Relaxed structures: ZrTi3Si4

Shear strain was applied to ZrTi3Si4 between [001] and [010]. The strain is the decrease of the right angle between them, in hundredths of a radian. Indices refer to the conventional cell of the ordered crystal (Pm). Only the atoms relaxed in the strained cells.

ZrTi3Si4 (Pm), +0.75% shear strain between [001] and [010], relaxed in PBE (GPAW):
8
Lattice="-0.0543 -0.0002 -5.0998 0.0138 3.6893 0 6.6731 0.025 -0.0013" pbc="T T T"
Ti 5.457 3.709 -4.448
Si 3.619 1.858 -4.338
Si 0.233 1.845 -3.279
Ti 2.147 3.697 -3.194
Ti 4.494 1.862 -1.904
Si 6.283 0.025 -1.843
Si 3.119 0.011 -0.738
Zr 1.178 1.85 -0.662

ZrTi3Si4 (Pm), +1.5% shear strain between [001] and [010], relaxed in PBE (GPAW):
8
Lattice="-0.0543 -0.0004 -5.0998 0.0277 3.6893 0 6.6731 0.0501 -0.0013" pbc="T T T"
Ti 5.471 3.729 -4.448
Si 3.626 1.871 -4.338
Si 0.24 1.844 -3.279
Ti 2.161 3.704 -3.193
Ti 4.501 1.88 -1.904
Si 6.283 0.049 -1.843
Zr 1.185 1.855 -0.662
Si 3.147 3.712 -0.738

ZrTi3Si4 (Pm), +2.25% shear strain between [001] and [010], relaxed in PBE (GPAW):
8
Lattice="-0.0543 -0.0006 -5.0998 0.0415 3.6893 0 6.6731 0.0751 -0.0013" pbc="T T T"
Ti 5.486 3.749 -4.448
Si 3.633 1.884 -4.338
Si 0.246 1.844 -3.278
Ti 2.175 3.712 -3.193
Ti 4.508 1.897 -1.905
Si 6.283 0.074 -1.843
Zr 1.192 1.86 -0.662
Si 3.16 3.723 -0.738
